Computed properties of Ge2Pb5C5 (P3m1)

Ge2Pb5C5 was derived from Ge2Si5C5 (P3m1; itself made from C by substitution) by replacing Si by Pb.

Structure relaxed by rev-vdW-DF2 in the program VASP.

Computing times, on virtual CPUs of a shared server
Method | k-points | One run
rev-vdW-DF2 (VASP) | 11×11×1 | not given
r2SCAN (GPAW) | 11×11×1 | 3.1 min on 6 CPUs
One run is the wall time to compute the 12-atom cell from scratch, at fixed geometry with those k-points, plus any analysis of its bands, orbitals and charges, which differs between methods.

An atom moved by 1.3 Å as the cell relaxed, so its bonds may not be those that it was built with. A machine-learned potential finds that this structure, once disturbed, distorts and gains at least 433 meV per atom. The density of states is a broadened average over interpolated bands, and can be 20% or more from the value at the Fermi level itself. The formation energy's elemental references include diamond-cubic C.

The crystal is trigonal (P3m1). Its primitive cell in POSCAR format:
Ge2Pb5C5
1.0
3.2211 0 0
-1.6105 2.7895 0
0 0 25.251
C Pb Ge
5 5 2
Direct
0.3333 0.6667 0.1294
0 0 0.579
0.3333 0.6667 0.3795
0.6667 0.3333 0.579
0.3333 0.6667 0.7789
0 0 0.3169
0 0 0.4443
0 0 0.7132
0 0 0.841
0.6667 0.3333 0.9764
0 0 0.083
0.6667 0.3333 0.1795

Formation energy (eV/atom): rev-vdW-DF2 gives 1.365
Volume per atom (Å³): rev-vdW-DF2 gives 18.91
Density of states within 0.4 eV of E_F (states/eV per atom): rev-vdW-DF2 gives 0.38

It has no band gap in rev-vdW-DF2, and the states at the Fermi level are mainly C p and Pb p.

In rev-vdW-DF2 it is unstable against its elements.